Relaxed structures: Sr2HfZrN4

A uniaxial stress strained Sr2HfZrN4 along [100]. Positive strain is tensile. Indices refer to the conventional cell of the ordered crystal (C2/m). The atoms and the rest of the lattice relaxed, so that the only stress is the imposed one.

Sr2HfZrN4 (C2/m), +1.5% uniaxial strain along [100], relaxed in PBEsol (VASP):
{"group": "C2/m", "cell": {"a": 12.074, "b": 3.324, "c": 5.765, "beta": 99.59}, "sites": [["Hf", "2b", 0, 0.5, 0], ["N", "4i", 0.0991, 0, 0.8696], ["N", "4i", 0.0998, 0.5, 0.3649], ["Sr", "4i", 0.2499, 0.5, 0.7505], ["Zr", "2c", 0, 0, 0.5]]}

Sr2HfZrN4 (C2/m), +3% uniaxial strain along [100], relaxed in PBEsol (VASP):
{"group": "C2/m", "cell": {"a": 12.253, "b": 3.316, "c": 5.758, "beta": 99.93}, "sites": [["Hf", "2b", 0, 0.5, 0], ["N", "4i", 0.0987, 0, 0.8704], ["N", "4i", 0.0995, 0.5, 0.3658], ["Sr", "4i", 0.25, 0, 0.2495], ["Zr", "2c", 0, 0, 0.5]]}

Sr2HfZrN4 (C2/m), +4.5% uniaxial strain along [100], relaxed in PBEsol (VASP):
{"group": "C2/m", "cell": {"a": 12.431, "b": 3.308, "c": 5.752, "beta": 100.33}, "sites": [["Hf", "2b", 0, 0.5, 0], ["N", "4i", 0.0983, 0, 0.8714], ["N", "4i", 0.0991, 0.5, 0.3669], ["Sr", "4i", 0.2499, 0, 0.2496], ["Zr", "2c", 0, 0, 0.5]]}

Sr2HfZrN4 (C2/m), +4.5% uniaxial strain along [100], other dimensions held, relaxed in PBEsol (VASP):
{"group": "C2/m", "cell": {"a": 12.431, "b": 3.334, "c": 5.782, "beta": 99.72}, "sites": [["Hf", "2b", 0, 0.5, 0], ["N", "4i", 0.098, 0, 0.8701], ["N", "4i", 0.0988, 0.5, 0.3654], ["Sr", "4i", 0.2498, 0, 0.2495], ["Zr", "2c", 0, 0, 0.5]]}
